Monoclinic In2AlGaSSe3 from first principles

In2AlGaSSe3 was derived from In2Ga2SSe3 (Cm; itself made from InSe by substitution) by replacing 50% of the Ga by Al in an ordered pattern.

The geometry is from HSE06+D3 (VASP, 450 eV cutoff) under symmetry constraints. Values from r2SCAN+D3(BJ) (our DFT code) follow a separate relaxation.

Computing times, on virtual CPUs of a shared AMD EPYC server
Method | k-points | One run
HSE06+D3 (VASP) | 3×2×3 | not given
r2SCAN+D3(BJ) (our DFT code) | 6×4×6 | 94 s on 1 CPU
rMS-RPBEl (VASP) | 6×4×6 | not given
r2SCAN+D3(BJ)-ATM+SOC (our DFT code) | 6×4×6 | 2.1 min on 2 CPUs
DD-RSH-CAM (our DFT code) | 4×2×4 | 1.8 min on 1 CPU
One run is the wall time to compute the 8-atom cell from scratch, at fixed geometry with those k-points, plus any analysis of its bands, orbitals and charges, which differs between methods. One run of DD-RSH-CAM (our DFT code) leaves out the run for its permittivity. Semilocal runs correct the energies, forces and stresses of HSE06+D3 (VASP) for a coarse k-mesh, and a single run's time leaves them out.

The formation energy's elemental references include the S8 molecule. HSE06+D3 (VASP): In tests on layered crystals, this functional mostly had a layer's own lattice within 1%, but put the layers 2 to 3% too far apart. The HSE06+D3 k-mesh is coarse, which can put its gap about 0.1 eV off.

The crystal is monoclinic (Cm). Its primitive cell in POSCAR format:
In2AlGaSSe3
1.0
0 3.8109 0
-0.9021 0 6.5902
8.4858 -1.9055 0.0237
S Al Ga Se In
1 1 1 3 2
Direct
0.4424 0.8216 0.8848
0.9923 0.9951 0.9847
0.6711 0.5631 0.3422
0.9308 0.302 0.8616
0.2339 0.4165 0.4678
0.7365 0.9086 0.473
0.1514 0.0472 0.3028
0.5146 0.5035 0.0293

At 0 K, HSE06+D3 finds no imaginary vibration at the zone centre. Its HSE06+D3 energy of mixing from In2Ga2SSe3 and In2Al2SSe3 in the Cm structure is −5 meV/atom.

Property | Method and value
Band gap (eV) | HSE06+D3 gives 1.96, r2SCAN+D3(BJ) gives 1.50
Formation energy (eV/atom) | r2SCAN+D3(BJ) gives −0.750
Volume per atom (Å³) | HSE06+D3 gives 26.65, r2SCAN+D3(BJ) gives 26.14
Harmonic-mean hole mass (m_e) | r2SCAN+D3(BJ) gives 0.36

In HSE06+D3 the gap is direct. rVV10 in our DFT code disagrees on the band gap, giving 0.53 eV. Local-orbital LDA in the program CP2K disagrees on the band gap, giving 0.86 eV.